Relaxed structures from a DFT study of interstitial W in InAs (F-43m)

They can include metastable forms and reference structures, such as a clean host or a free molecule. Learned potentials proposed many of the starting structures, and made any amorphous part.

A periodic cell (As64In64W, charge +2, atomic moments summing to 1.6 μB), relaxed in r2SCAN+rVV10:
129
Lattice="-12.1647 0 12.1647 0 12.1647 12.1647 -12.1647 12.1647 0" pbc="T T T"
In -3.058 3.059 0.013
In -6.06 6.087 0.027
In -0.076 0.127 0.082
In -9.146 9.125 0.189
In -3.04 0.005 3.044
In -6.067 3.054 3.028
In -3.038 6.072 3.043
In -0.007 3.059 3.063
In -9.113 6.053 3.08
In -12.166 9.128 3.062
In -6.07 9.113 3.075
In -9.126 12.161 3.072
As -4.557 4.562 4.564
As -7.603 7.596 4.571
As -10.64 10.635 4.572
As -13.679 13.682 4.565
In -6.01 0.115 6.017
In -9.117 3.061 6.088
In -3.02 3.055 6.074
In -12.161 6.089 6.085
In -6.078 6.08 6.082
In -0.027 6.079 6.058
In -15.179 9.127 6.073
In -9.118 9.117 6.093
In -3.069 9.112 6.077
In -12.161 12.16 6.081
In -6.084 12.162 6.09
In -9.129 15.173 6.071
As -7.601 4.568 7.605
As -10.64 7.6 7.604
As -4.567 7.597 7.607
As -13.671 10.634 7.601
As -7.599 10.639 7.603
As -16.7 13.706 7.633
As -10.637 13.669 7.603
As -13.667 16.737 7.622
In -9.132 0.105 9.125
In -12.157 3.061 9.129
In -6.085 3.06 9.122
In -15.165 6.052 9.131
In -9.12 6.089 9.124
In -3.074 6.056 9.119
In -18.049 9.116 9.102
In -12.152 9.117 9.125
In -6.088 9.118 9.123
In -9.12 12.148 9.123
In -15.17 12.16 9.117
In -3.067 12.162 9.132
In -12.168 15.171 9.113
In -6.067 15.174 9.136
In -9.117 18.059 9.121
In -0.177 9.133 9.153
As -10.639 4.569 10.644
As -13.673 7.596 10.64
As -7.599 7.6 10.644
As -10.64 10.639 10.643
As -4.568 10.636 10.645
As -13.679 13.678 10.65
As -7.601 13.67 10.642
As -16.682 10.662 10.671
As -19.755 13.689 10.655
As -16.733 16.715 10.66
As -10.669 16.676 10.675
As -13.725 19.718 10.674
In -9.123 3.06 12.16
In -12.164 6.08 12.166
In -6.078 6.091 12.165
In -15.168 9.112 12.174
In -9.121 9.118 12.155
In -3.056 9.13 12.171
In -18.241 12.161 12.166
In -12.153 12.16 12.159
In -6.079 12.162 12.165
In -15.205 15.192 12.164
In -9.107 15.173 12.176
In -12.174 18.221 12.177
As -13.682 4.563 13.687
As -16.719 7.624 13.689
As -10.636 7.596 13.676
As -13.674 10.65 13.68
As -7.598 10.635 13.675
As -19.737 10.662 13.724
As -22.777 13.711 13.713
As -16.721 13.672 13.684
As -10.645 13.68 13.685
As -4.561 13.681 13.684
As -19.748 16.714 13.674
As -13.69 16.706 13.691
As -7.613 16.737 13.673
As -10.671 19.712 13.734
As -16.716 19.762 13.689
As -13.678 22.799 13.684
In -9.126 6.055 15.168
In -12.167 9.111 15.174
In -6.07 9.129 15.185
In -15.204 12.15 15.203
In -9.112 12.162 15.176
In -18.241 15.192 15.199
In -12.162 15.194 15.208
In -15.2 18.238 15.204
As -13.684 7.625 16.724
As -16.727 10.651 16.734
As -10.666 10.664 16.688
As -19.756 13.68 16.725
As -13.686 13.675 16.72
As -7.626 13.705 16.706
As -22.789 16.742 16.745
As -16.713 16.706 16.714
As -10.656 16.714 16.738
As -19.731 19.715 16.677
As -13.684 19.76 16.721
As -16.73 22.799 16.735
In -9.095 9.125 18.059
In -12.168 12.165 18.239
In -15.199 15.194 18.245
In -18.227 18.22 18.229
As -13.718 10.664 19.743
As -19.728 16.675 19.733
As -16.67 19.711 19.732
As -19.729 22.722 19.745
As -16.721 13.68 19.762
As -10.657 13.695 19.753
As -13.671 16.713 19.753
As -22.702 19.86 19.867
W -21.305 21.465 21.28
As -19.871 19.871 22.699
As -13.708 13.71 22.784
As -16.742 16.743 22.797
As -22.841 22.742 22.858

A periodic cell (As64In64W, charge +1, atomic moments summing to 2.4 μB), relaxed in r2SCAN+rVV10:
129
Lattice="-12.1647 0 12.1647 0 12.1647 12.1647 -12.1647 12.1647 0" pbc="T T T"
In -9.092 6.049 3.054
In -12.165 9.114 3.052
As -13.668 13.675 4.539
As -7.609 7.624 4.551
As -10.643 10.648 4.553
As -4.419 4.752 4.759
W -5.935 2.838 5.534
In -0.019 6.084 6.069
In -6.071 6.241 6.147
In -9.133 9.136 6.08
In -12.152 12.163 6.076
In -6.086 12.163 6.08
In -15.034 15.256 6.092
As -7.537 4.492 7.525
As -16.812 13.757 7.54
As -10.64 7.598 7.59
As -13.689 10.645 7.578
As -7.604 10.643 7.6
As -10.648 13.69 7.597
As -4.538 7.671 7.684
As -13.631 16.75 7.688
In -9.099 6.054 9.077
In -12.163 9.124 9.113
In -0.012 9.117 9.128
In -15.212 12.176 9.081
In -9.133 12.162 9.104
In -12.209 3.054 9.164
In -18.244 9.082 9.162
In -6.099 9.159 9.164
In -21.316 12.153 9.161
In -18.27 15.216 9.223
In -12.124 15.197 9.166
In -15.208 18.257 9.161
As -10.634 4.566 10.626
As -13.689 7.609 10.627
As -7.612 7.585 10.629
As -10.649 10.648 10.631
As -4.54 10.645 10.644
As -16.736 10.671 10.616
As -13.709 13.691 10.625
As -7.608 13.685 10.612
As -19.798 13.668 10.677
As -16.722 16.741 10.681
As -10.627 16.744 10.658
As -13.679 19.769 10.671
In -12.151 6.099 12.14
In -9.138 9.11 12.142
In -15.2 9.152 12.134
In -12.186 12.158 12.142
In -6.091 12.156 12.108
In -9.112 15.204 12.137
In -9.146 3.051 12.178
In -6.105 6.089 12.181
In -18.247 12.161 12.177
In -15.208 15.197 12.181
In -12.157 18.247 12.185
In -15.206 21.29 12.183
In -9.136 21.271 12.185
In -12.182 24.312 12.183
As -13.666 4.54 13.637
As -16.752 7.631 13.635
As -7.583 10.624 13.645
As -10.667 13.707 13.645
As -4.527 13.659 13.578
As -10.652 7.608 13.684
As -19.774 10.64 13.682
As -13.688 10.644 13.683
As -22.816 13.675 13.682
As -16.733 13.683 13.694
As -19.78 16.723 13.694
As -13.687 16.723 13.687
As -7.59 16.721 13.652
As -10.632 19.745 13.719
As -16.73 19.761 13.685
As -13.699 22.806 13.717
In -6.032 15.173 15.047
In -15.196 6.098 15.083
In -9.16 12.129 15.099
In -12.152 3.046 15.193
In -9.138 6.085 15.203
In -18.244 9.138 15.2
In -12.18 9.115 15.21
In -6.096 9.101 15.198
In -21.285 12.167 15.202
In -15.207 12.162 15.205
In -3.074 12.19 15.2
In -18.254 15.205 15.211
In -12.179 15.198 15.206
In -15.216 18.236 15.204
As -13.717 7.577 16.699
As -16.727 10.644 16.726
As -10.644 10.651 16.706
As -19.772 13.682 16.726
As -13.69 13.681 16.727
As -22.819 16.728 16.726
As -16.733 16.723 16.727
As -10.666 16.732 16.72
As -19.783 19.766 16.726
As -13.697 19.759 16.72
As -16.726 22.785 16.704
As -7.829 13.518 16.942
In -15.207 9.115 18.232
In -9.148 9.118 18.237
In -12.173 12.155 18.237
In -21.293 15.207 18.239
In -15.208 15.206 18.244
In -18.256 18.246 18.24
In -12.18 18.256 18.246
In -15.209 21.275 18.241
In -9.296 15.195 18.327
In -18.305 24.137 18.273
As -13.684 10.626 19.752
As -16.728 13.682 19.756
As -19.775 16.727 19.756
As -13.689 16.726 19.764
As -22.832 19.767 19.755
As -16.739 19.77 19.758
As -10.726 13.65 19.852
As -19.814 22.736 19.851
In -15.207 12.155 21.261
In -18.248 15.208 21.267
In -21.3 18.249 21.265
In -15.206 18.259 21.265
As -13.69 13.65 22.803
As -16.727 16.734 22.775
As -19.796 19.751 22.814
As -22.828 22.785 22.834
In -15.19 15.213 24.26
In -18.25 18.245 24.291

A periodic cell (As64In64W, charge +3, atomic moments summing to 2.4 μB), relaxed in r2SCAN+rVV10:
129
Lattice="-12.1647 0 12.1647 0 12.1647 12.1647 -12.1647 12.1647 0" pbc="T T T"
In -3.053 3.053 0.011
In -0.102 0.12 0.097
In -6.013 6.042 0.072
In -9.145 9.144 0.196
In -3.039 0.007 3.042
In -6.068 3.051 3.03
In -3.04 6.065 3.041
In -0.008 3.05 3.052
In -9.115 6.073 3.085
In -12.165 9.129 3.077
In -6.077 9.125 3.086
In -9.127 12.169 3.083
As -4.563 4.564 4.568
As -7.604 7.607 4.578
As -10.641 10.641 4.577
As -13.681 13.681 4.564
In -5.984 0.12 5.98
In -0.077 6.036 6
In -9.118 3.075 6.087
In -3.027 3.051 6.074
In -12.161 6.094 6.088
In -6.082 6.086 6.086
In -15.171 9.129 6.081
In -9.123 9.125 6.099
In -3.082 9.128 6.08
In -12.163 12.165 6.084
In -6.095 12.175 6.094
In -9.134 15.182 6.085
As -7.605 4.577 7.607
As -10.643 7.605 7.603
As -4.573 7.608 7.606
As -13.67 10.641 7.605
As -7.602 10.646 7.603
As -16.71 13.701 7.634
As -10.64 13.672 7.605
As -13.678 16.738 7.627
In -9.124 0.15 9.124
In -12.161 3.075 9.128
In -6.085 3.073 9.117
In -15.165 6.072 9.133
In -9.123 6.1 9.123
In -3.079 6.075 9.117
In -18.053 9.142 9.1
In -12.148 9.125 9.124
In -6.097 9.125 9.123
In -0.19 9.135 9.137
In -15.164 12.169 9.119
In -9.123 12.15 9.124
In -3.083 12.17 9.127
In -12.159 15.183 9.112
In -6.083 15.182 9.136
In -9.127 18.088 9.117
As -10.639 4.577 10.64
As -13.67 7.607 10.641
As -7.602 7.605 10.643
As -10.644 10.646 10.644
As -4.574 10.641 10.642
As -13.682 13.698 10.647
As -7.604 13.672 10.642
As -16.685 10.679 10.676
As -19.743 13.712 10.667
As -16.731 16.723 10.654
As -10.67 16.698 10.672
As -13.728 19.731 10.676
In -9.123 9.125 12.148
In -12.154 12.175 12.15
In -9.13 3.073 12.16
In -12.162 6.085 12.163
In -6.086 6.092 12.158
In -15.163 9.125 12.168
In -3.074 9.131 12.166
In -18.234 12.183 12.177
In -6.083 12.164 12.163
In -15.205 15.209 12.164
In -9.11 15.182 12.163
In -12.176 18.236 12.177
As -13.679 4.564 13.682
As -16.715 7.643 13.697
As -10.64 7.607 13.67
As -7.604 10.641 13.67
As -19.733 10.68 13.728
As -13.681 10.672 13.678
As -22.776 13.699 13.7
As -16.721 13.697 13.689
As -10.65 13.697 13.679
As -4.563 13.68 13.683
As -19.754 16.723 13.675
As -13.691 16.723 13.69
As -7.626 16.736 13.684
As -10.674 19.729 13.732
As -16.724 19.758 13.684
As -13.686 22.782 13.688
In -9.129 6.073 15.162
In -12.167 9.128 15.16
In -6.078 9.13 15.169
In -15.207 12.172 15.204
In -9.12 12.17 15.162
In -18.247 15.209 15.205
In -12.165 15.21 15.204
In -15.206 18.246 15.205
As -13.696 7.647 16.713
As -16.73 10.672 16.733
As -10.676 10.681 16.685
As -19.762 13.698 16.73
As -13.692 13.698 16.718
As -7.636 13.703 16.708
As -22.782 16.737 16.728
As -16.721 16.722 16.719
As -10.657 16.723 16.734
As -19.734 19.73 16.678
As -13.687 19.759 16.725
As -16.724 22.782 16.724
In -9.108 9.135 18.051
In -12.18 12.185 18.231
In -15.207 15.21 18.246
In -18.234 18.235 18.233
As -13.723 10.681 19.736
As -10.668 13.711 19.743
As -19.737 16.697 19.739
As -16.68 19.728 19.736
As -16.73 13.697 19.761
As -13.679 16.724 19.755
As -22.746 19.846 19.827
As -19.784 22.76 19.782
W -21.284 21.348 21.293
As -19.828 19.845 22.749
As -13.703 13.704 22.776
As -16.731 16.737 22.787
As -22.793 22.762 22.795

A periodic cell (As27In27W, charge +2, atomic moments summing to 1.6 μB), relaxed in r2SCAN+rVV10:
55
Lattice="9.1235 0 -9.1235 0 9.1235 -9.1235 9.1235 9.1235 0" pbc="T T T"
As 10.684 10.533 -16.778
As 13.688 13.651 -16.746
As 16.703 16.709 -16.721
In 9.114 6.098 -15.194
In 9.099 11.865 -15.235
In 15.207 12.178 -15.188
In 12.262 15.193 -15.214
As 10.464 13.675 -13.844
As 10.645 7.585 -13.671
As 7.539 10.54 -13.658
As 13.634 10.697 -13.692
As 16.721 13.692 -13.688
As 13.658 16.72 -13.663
In 12.174 6.091 -12.159
In 9.135 9.093 -12.152
In 6.1 12.147 -12.159
In 18.224 12.166 -12.184
In 15.183 15.182 -12.18
In 3.049 9.132 -12.141
In 15.114 9.281 -12.064
In 12.148 12.222 -12.118
In 9.102 15.228 -12.023
As 10.678 4.505 -10.684
As 7.552 7.603 -10.673
As 10.59 10.676 -10.65
As 13.66 7.618 -10.622
As 4.577 10.641 -10.634
As 16.737 10.697 -10.601
As 7.576 13.661 -10.614
As 13.677 13.707 -10.623
As 10.665 16.736 -10.625
In 9.127 6.063 -9.316
In 12.2 9.26 -9.153
In 6.093 3.124 -9.086
In 15.186 6.095 -9.119
In 6.08 9.116 -9.115
In 3.039 12.136 -9.118
In 9.111 12.177 -9.082
In 12.141 15.187 -9.102
As 10.599 7.511 -7.635
As 4.544 7.603 -7.621
As 7.575 10.641 -7.596
As 13.696 10.694 -7.573
As 10.624 13.692 -7.579
As 7.783 4.649 -7.438
In 5.931 6.072 -6.064
In 15.15 9.079 -6.109
In 12.136 12.176 -6.076
W 9.131 6.237 -6.001
In 3.057 9.089 -6.042
In 9.114 9.235 -6.048
As 4.541 4.518 -4.527
As 7.523 7.553 -4.526
As 10.658 10.644 -4.531
In 9.073 9.085 -0.018

A periodic cell (As64In64W, charge +2, atomic moments summing to 1.6 μB), relaxed in r2SCAN+rVV10:
129
Lattice="-12.1647 0 12.1647 0 12.1647 12.1647 -12.1647 12.1647 0" pbc="T T T"
In -6.069 3.084 3.045
In -12.164 9.123 3.045
As -7.627 7.619 4.523
As -13.651 13.626 4.512
As -10.633 10.641 4.552
As -4.435 4.653 4.67
In -6.233 6.101 6.103
W -2.991 6.268 6.147
In -9.136 9.117 6.079
In -12.148 12.138 6.085
In -15.2 15.003 6.071
In -9.1 15.181 6.081
As -13.781 16.755 7.492
As -7.633 4.519 7.618
As -10.643 7.601 7.6
As -13.681 10.633 7.595
As -7.625 10.675 7.571
As -16.76 13.629 7.621
As -10.672 13.713 7.589
As -4.633 7.561 7.657
In -12.154 3.057 9.124
In -9.128 6.088 9.118
In -12.159 9.124 9.12
In -15.193 12.136 9.125
In -9.148 12.193 9.119
In -18.246 15.19 9.122
In -6.162 9.275 9.216
In -12.146 15.235 9.155
In -15.235 18.277 9.265
As -10.626 4.565 10.647
As -13.68 7.599 10.634
As -7.597 7.6 10.64
As -16.727 10.639 10.64
As -10.646 10.652 10.639
As -19.763 13.675 10.639
As -13.7 13.702 10.623
As -7.602 13.687 10.637
As -4.523 10.681 10.674
As -16.738 16.687 10.668
As -10.629 16.746 10.656
As -13.653 19.78 10.664
In -12.156 6.087 12.143
In -15.202 9.116 12.138
In -12.166 12.185 12.144
In -9.128 9.14 12.164
In -18.244 12.156 12.16
In -6.087 12.195 12.186
In -21.279 15.195 12.156
In -15.201 15.183 12.19
In -9.117 15.197 12.168
In -18.243 18.248 12.169
In -12.155 18.237 12.19
In -15.203 21.278 12.181
In -9.118 21.277 12.158
As -13.655 4.512 13.634
As -16.76 7.617 13.644
As -10.654 7.6 13.693
As -19.764 10.635 13.674
As -7.601 10.649 13.685
As -13.718 10.668 13.663
As -22.796 13.672 13.671
As -16.742 13.679 13.69
As -10.646 13.685 13.683
As -4.549 13.71 13.706
As -19.771 16.728 13.671
As -13.688 16.722 13.687
As -7.597 16.736 13.683
As -16.726 19.763 13.684
As -10.644 19.776 13.685
As -13.672 22.8 13.672
In -15.175 6.094 15.026
In -12.086 9.264 15.136
In -9.11 6.084 15.196
In -18.243 9.129 15.198
In -6.084 9.121 15.199
In -3.05 12.129 15.178
In -21.279 12.154 15.193
In -15.208 12.187 15.212
In -9.1 12.194 15.199
In -24.314 15.185 15.187
In -18.251 15.218 15.2
In -12.163 15.209 15.204
In -15.204 18.246 15.208
In -9.144 18.234 15.189
As -13.649 7.541 16.662
As -16.731 10.645 16.719
As -19.761 13.678 16.708
As -13.686 13.695 16.726
As -7.573 13.711 16.731
As -22.775 16.684 16.698
As -16.727 16.727 16.721
As -10.644 16.724 16.726
As -19.764 19.762 16.719
As -13.68 19.764 16.721
As -16.723 22.796 16.719
As -10.615 10.677 16.76
In -6.099 12.129 18.227
In -18.239 12.187 18.241
In -12.169 12.193 18.248
In -15.203 15.22 18.244
In -9.146 15.184 18.235
In -18.242 18.245 18.242
In -12.165 18.246 18.243
In -24.182 18.26 18.209
In -21.269 21.276 18.241
In -15.202 21.276 18.24
In -15.206 9.202 18.255
As -13.674 10.651 19.773
As -16.723 13.696 19.761
As -10.644 13.682 19.779
As -19.765 16.721 19.756
As -13.678 16.728 19.767
As -22.789 19.777 19.786
As -16.724 19.764 19.761
As -19.771 22.799 19.766
In -12.16 9.128 21.285
In -15.201 12.192 21.277
In -18.248 15.209 21.283
In -21.265 18.235 21.286
In -15.203 18.246 21.277
In -18.237 21.285 21.275
In -21.284 24.322 21.285
As -13.663 13.679 22.797
As -16.72 16.722 22.797
As -19.763 19.773 22.793
As -22.799 22.8 22.804
In -15.21 15.179 24.293
In -18.26 18.232 24.294
In -24.319 24.319 24.318

A periodic cell (As27In27W, charge +2, atomic moments summing to 1.7 μB), relaxed in r2SCAN+rVV10:
55
Lattice="9.1235 0 -9.1235 0 9.1235 -9.1235 9.1235 9.1235 0" pbc="T T T"
As 10.605 10.632 -16.808
As 13.641 13.667 -16.8
As 16.669 16.685 -16.809
In 9.269 12.078 -15.091
As 10.593 7.575 -13.763
As 7.546 10.637 -13.757
As 13.631 10.607 -13.79
As 16.672 13.654 -13.794
As 13.664 16.722 -13.722
As 10.714 13.712 -13.642
In 9.045 9.078 -12.265
In 15.213 15.178 -12.255
In 12.142 12.091 -12.209
As 10.603 4.543 -10.708
As 7.551 7.579 -10.698
As 13.639 7.568 -10.725
As 4.528 10.644 -10.704
As 10.556 10.604 -10.731
As 16.655 10.653 -10.706
As 7.554 13.667 -10.714
As 10.636 16.718 -10.691
As 13.724 13.606 -10.637
W 14.311 11.245 -10.035
In 9.251 6.235 -9.24
In 6.039 9.121 -9.194
In 12.095 9.092 -9.232
In 9.053 12.135 -9.205
In 12.111 15.177 -9.14
In 6.69 3.614 -8.588
As 4.538 7.581 -7.678
As 7.555 10.619 -7.676
As 13.645 10.647 -7.706
As 10.565 13.651 -7.69
As 10.693 7.66 -7.602
As 8.095 5.031 -7.15
In 2.975 9.08 -6.178
In 15.192 9.083 -6.154
In 6.029 12.137 -6.177
In 9.082 15.198 -6.157
In 12.185 6.068 -6.129
In 9.092 9.163 -6.145
In 12.087 12.201 -6.148
In 6.002 6.221 -5.996
As 4.53 4.54 -4.638
As 10.622 10.637 -4.61
As 7.635 7.653 -4.55
In 6.041 3.036 -3.1
In 2.986 6.053 -3.131
In 6.016 9.091 -3.14
In 12.145 9.125 -3.086
In 9.085 12.202 -3.145
In 9.102 6.067 -3.047
In 3.008 3.036 -0.067
In 6.031 6.051 -0.075
In 9.079 9.081 -0.038

A periodic cell (As64In64W, charge +2, atomic moments summing to 1.7 μB), relaxed in r2SCAN+rVV10:
129
Lattice="-12.1647 0 12.1647 0 12.1647 12.1647 -12.1647 12.1647 0" pbc="T T T"
In -5.9 3.214 3.005
In -6.081 9.124 3.042
In -9.119 12.164 3.046
In -12.158 15.202 3.043
In -9.108 6.102 3.057
In -12.152 9.131 3.051
In -15.18 12.174 3.057
As -4.451 4.66 4.616
As -7.588 7.607 4.576
As -10.635 10.646 4.568
As -13.672 13.692 4.575
In -12.166 6.08 6.086
In -6.056 6.125 6.108
In -9.122 9.124 6.083
In -12.158 12.159 6.085
In -6.085 12.166 6.081
In -15.154 15.22 6.111
In -9.118 15.2 6.08
In -9.156 3.207 6.256
In -18.062 12.115 6.266
As -10.633 7.595 7.602
As -4.531 7.628 7.633
As -13.682 10.642 7.601
As -7.597 10.638 7.601
As -10.642 13.685 7.601
As -13.652 16.746 7.637
As -7.548 4.655 7.708
As -16.612 13.723 7.716
In -12.168 3.04 9.129
In -15.203 6.077 9.125
In -12.177 9.1 9.102
In -6.059 9.157 9.127
In -21.272 12.174 9.149
In -9.12 12.162 9.1
In -12.125 15.217 9.133
In -15.182 18.262 9.148
In -9.132 6.125 9.176
In -15.141 12.14 9.187
In -18.218 15.219 9.175
As -10.637 4.556 10.648
As -13.684 7.597 10.645
As -7.543 7.598 10.647
As -16.729 10.642 10.646
As -10.641 10.635 10.624
As -7.599 13.682 10.618
As -4.551 10.658 10.673
As -19.754 13.692 10.657
As -13.667 13.726 10.662
As -16.692 16.745 10.678
As -10.624 16.724 10.679
As -13.665 19.779 10.665
In -9.13 9.049 12.086
In -12.223 12.135 12.107
In -15.197 3.041 12.158
In -18.243 6.08 12.162
In -12.173 6.064 12.153
In -21.279 9.13 12.177
In -15.228 9.1 12.15
In -24.316 12.169 12.178
In -18.245 12.159 12.172
In -6.086 12.201 12.151
In -21.286 15.202 12.172
In -15.197 15.216 12.206
In -9.082 15.186 12.157
In -18.221 18.241 12.204
In -12.146 18.26 12.185
In -15.185 21.301 12.183
As -13.679 4.557 13.69
As -16.727 7.596 13.695
As -10.638 7.593 13.688
As -19.761 10.646 13.694
As -13.707 10.635 13.686
As -7.668 10.628 13.676
As -10.634 13.591 13.694
As -22.8 13.687 13.694
As -16.729 13.684 13.687
As -4.551 13.681 13.7
As -19.763 16.721 13.687
As -13.65 16.724 13.706
As -7.601 16.725 13.702
As -16.71 19.785 13.703
As -10.629 19.775 13.7
As -13.671 22.817 13.7
W -10.024 11.231 14.312
In -15.149 6.128 15.194
In -12.241 9.05 15.195
In -15.231 12.162 15.21
In -18.25 15.2 15.212
In -12.172 15.185 15.248
In -21.285 18.224 15.21
In -15.191 18.247 15.227
In -18.25 21.264 15.241
In -8.541 12.726 15.771
As -16.729 10.638 16.732
As -10.655 10.627 16.662
As -19.765 13.682 16.728
As -13.711 13.681 16.73
As -22.807 16.721 16.731
As -16.726 16.724 16.723
As -10.626 16.724 16.727
As -19.766 19.742 16.73
As -13.669 19.771 16.732
As -16.718 22.814 16.725
As -13.679 7.601 16.783
As -7.128 14.141 17.194
In -12.18 12.2 18.243
In -21.254 21.265 18.245
In -15.199 21.274 18.25
In -15.202 9.157 18.268
In -15.219 15.218 18.262
In -24.291 18.242 18.272
In -18.232 18.235 18.262
As -13.658 10.657 19.779
As -16.725 13.676 19.769
As -10.628 13.68 19.775
As -19.771 16.724 19.768
As -13.68 16.723 19.77
As -22.792 19.785 19.784
As -16.722 19.765 19.771
As -19.769 22.816 19.774
In -15.196 12.181 21.298
In -18.231 15.218 21.275
In -21.267 18.247 21.303
In -24.313 21.301 21.31
In -18.245 21.275 21.293
As -13.671 13.684 22.82
As -16.723 16.724 22.812
As -19.762 19.771 22.823
As -22.794 22.817 22.822

A periodic cell (As27In27W, charge +2, atomic moments summing to 1.6 μB), relaxed in r2SCAN+rVV10:
55
Lattice="9.1235 0 -9.1235 0 9.1235 -9.1235 9.1235 9.1235 0" pbc="T T T"
In 9.122 9.103 -18.22
As 16.699 16.72 -16.751
As 10.529 10.716 -16.703
As 13.647 13.675 -16.734
In 11.968 9.285 -15.053
As 16.802 13.622 -13.829
As 13.626 16.735 -13.766
As 7.481 10.662 -13.686
As 10.577 13.739 -13.667
As 10.553 7.569 -13.647
As 13.64 10.706 -13.622
In 15.241 15.159 -12.484
In 9.069 9.204 -12.211
In 12.155 18.218 -12.176
In 12.117 6.086 -12.131
In 15.145 9.136 -12.148
In 12.058 12.229 -12.126
In 9.095 15.21 -12.086
As 13.95 13.636 -10.757
As 10.615 4.514 -10.658
As 16.788 10.581 -10.69
As 7.404 7.472 -10.61
As 13.644 7.6 -10.64
As 4.486 10.637 -10.638
As 10.577 10.636 -10.618
As 7.562 13.683 -10.61
As 10.648 16.74 -10.625
In 9.176 6.106 -9.199
In 15.244 11.966 -9.172
In 12.12 3.036 -9.093
In 15.156 6.084 -9.12
In 2.978 6.155 -9.065
In 12.117 9.105 -9.138
In 6.01 9.22 -9.085
In 9.072 12.166 -9.109
W 5.794 6.042 -9.015
As 7.439 4.661 -7.668
As 10.595 7.599 -7.61
As 7.593 10.624 -7.585
As 13.639 10.633 -7.632
As 10.668 13.66 -7.644
As 4.523 7.736 -7.412
In 9.144 15.206 -6.186
In 12.108 6.061 -6.121
In 9.106 9.113 -6.068
In 15.174 9.118 -6.139
In 6.029 12.135 -6.116
In 12.157 12.16 -6.086
In 9.034 3.105 -6.008
In 5.97 6.213 -5.836
As 10.653 10.618 -4.581
As 4.5 4.541 -4.509
As 7.63 7.644 -4.477
In 9.126 12.147 -3.088
In 6.03 3.056 -2.979

A periodic cell (As64In64W, charge +3, atomic moments summing to 2.4 μB), relaxed in r2SCAN+rVV10:
129
Lattice="-12.1647 0 12.1647 0 12.1647 12.1647 -12.1647 12.1647 0" pbc="T T T"
In -6.069 3.044 3.03
In -9.118 6.085 3.043
In -12.165 9.133 3.044
In -9.147 12.168 3.04
In -3.019 6.048 3.057
In -6.083 9.114 3.052
As -4.565 4.561 4.565
As -7.602 7.601 4.564
As -10.634 10.636 4.566
As -13.68 13.679 4.551
In -3.032 3.036 6.048
In -9.121 3.045 6.082
In -12.156 6.084 6.089
In -6.08 6.084 6.079
In -9.116 9.119 6.084
In -3.024 9.104 6.119
In -12.16 12.166 6.055
In -6.074 12.166 6.117
As -7.608 4.574 7.594
As -10.632 7.601 7.602
As -4.573 7.602 7.608
As -13.656 10.614 7.578
As -7.602 10.64 7.602
As -16.756 13.716 7.571
As -10.635 13.656 7.604
As -13.72 16.752 7.579
In -15.197 12.186 8.955
In -12.068 15.335 9.006
In -12.176 3.046 9.134
In -6.093 3.063 9.108
In -9.119 6.084 9.126
In -3.035 6.122 9.126
In -12.145 9.112 9.12
In -6.076 9.136 9.128
In -9.086 12.166 9.132
In -3.037 12.162 9.137
In -6.078 15.206 9.128
As -10.637 4.561 10.636
As -13.637 7.559 10.626
As -7.592 7.602 10.634
As -10.587 10.599 10.624
As -4.559 10.645 10.646
As -19.797 13.717 10.608
As -16.751 16.758 10.617
As -13.683 19.783 10.65
As -16.661 10.635 10.703
As -13.654 13.629 10.686
As -7.584 13.682 10.651
As -10.632 16.732 10.682
W -15.302 12.264 12.072
In -9.155 3.038 12.17
In -12.143 6.049 12.183
In -6.073 6.122 12.174
In -15.187 8.946 12.179
In -9.08 9.105 12.183
In -3.038 9.14 12.167
In -18.411 12.193 12.171
In -11.955 12.178 12.162
In -6.064 12.162 12.169
In -0.013 12.165 12.166
In -9.083 15.204 12.168
In -3.035 15.19 12.169
In -15.216 15.352 12.152
In -6.068 18.222 12.16
In -12.166 18.278 12.165
In -9.155 21.286 12.163
As -13.774 10.763 13.596
As -19.79 16.754 13.649
As -13.68 4.547 13.686
As -16.74 7.559 13.729
As -10.655 7.622 13.677
As -19.79 10.617 13.706
As -7.584 10.645 13.689
As -16.686 13.635 13.72
As -22.817 13.68 13.685
As -10.587 13.717 13.739
As -4.557 13.684 13.687
As -13.664 16.744 13.707
As -7.595 16.736 13.692
As -16.716 19.783 13.691
As -10.644 19.768 13.699
As -13.681 22.809 13.688
In -9.139 6.102 15.218
In -12.136 9.136 15.235
In -9.076 12.157 15.227
In -3.036 12.164 15.194
In -24.324 15.205 15.207
In -12.148 15.222 15.221
In -15.201 18.278 15.208
In -18.241 21.292 15.213
In -18.364 15.341 15.307
In -15.212 12.179 15.412
As -13.691 7.62 16.713
As -10.635 10.668 16.733
As -19.765 13.657 16.734
As -7.59 13.708 16.729
As -22.805 16.722 16.728
As -16.688 16.737 16.743
As -10.634 16.738 16.734
As -19.758 19.765 16.728
As -13.669 19.767 16.732
As -16.715 22.81 16.719
As -16.747 10.599 16.779
As -13.633 13.717 16.779
In -12.152 6.099 18.23
In -6.079 12.162 18.209
In -21.298 21.266 18.238
In -15.207 21.282 18.222
In -12.144 12.156 18.289
In -21.282 15.218 18.252
In -15.201 15.204 18.286
In -18.248 18.255 18.259
As -19.799 22.852 19.738
As -13.683 10.645 19.779
As -16.72 13.683 19.784
As -10.645 13.71 19.775
As -19.76 16.726 19.776
As -13.679 16.738 19.773
As -22.809 19.765 19.776
As -16.701 19.776 19.781
In -18.361 21.238 21.182
In -12.163 9.127 21.289
In -9.165 12.166 21.288
In -15.209 18.223 21.3
In -21.28 18.252 21.286
As -13.683 13.684 22.81
As -16.718 16.711 22.815
As -19.76 19.772 22.838
As -22.819 22.811 22.814
